Trigonal Fe4O3S3 from first principles

The starting structure is that of Fe2O3 (R-3c), with half of the O replaced by S in one ordered arrangement.

How was it computed?
Structure relaxed by PBE in the program VASP. Relaxed separately: the machine-learned potential PET-OMat-S.

Computing times, on virtual CPUs of a shared server
Method | k-points | One run
PBE (VASP) | 7×7×7 | 1.7 min on 12 CPUs
TPSS (VASP) | 7×7×7 | 5 min on 6 CPUs
PET-OMat-S | n/a | under 1 s on 1 CPU
One run is the wall time to compute the 10-atom cell from scratch, at fixed geometry with those k-points, plus any analysis of its bands, orbitals and charges, which differs between methods.

A machine-learned potential finds that this structure, once disturbed, distorts and gains at least 123 meV per atom. The density of states is a broadened average over interpolated bands, and can be 20% or more from the value at the Fermi level itself. The formation energy's elemental references include the S8 molecule. Bulk Fe4O3S3 was computed with parallel spins. At its relaxed geometry under PBE, the lower of two antiparallel starts ends about 80 meV per magnetic atom lower, so the moment, gap and stability given are not the ground state's. A review of the runs doubts the spin moment per atom, density of states and volume per atom from PBE (VASP), as the run may have ended in a false, metastable or unconverged electronic or spin state.

Where are the atoms?
The crystal is trigonal (R32). Its primitive cell in JSON:
{"lattice_angstrom": [[2.646, 1.5277, 5.0734], [-2.646, 1.5277, 5.0734], [0.0, -3.0553, 5.0734]], "species": ["O", "O", "O", "S", "S", "S", "Fe", "Fe", "Fe", "Fe"], "fractional": [[0.7034, 0.0, 0.2966], [0.2966, 0.7034, 0.0], [0.0, 0.2966, 0.7034], [0.5, 0.1829, 0.8171], [0.1829, 0.8171, 0.5], [0.8171, 0.5, 0.1829], [0.0857, 0.0857, 0.0857], [0.9143, 0.9143, 0.9143], [0.3814, 0.3814, 0.3814], [0.6186, 0.6186, 0.6186]]}

What is known of its stability?
At 0 K, PET-OMat-S finds almost no stiffness against one strain.

What does the calculation predict?
Formation energy (eV/atom): PBE gives −0.637
Spin moment per atom (μB): PBE gives 1.01
Volume per atom (Å³): PBE gives 12.30, PET-OMat-S gives 14.54
Density of states at E_F (states/eV per atom): PBE gives 0.86

It has no band gap in PBE, and the states at the Fermi level are mainly Fe d.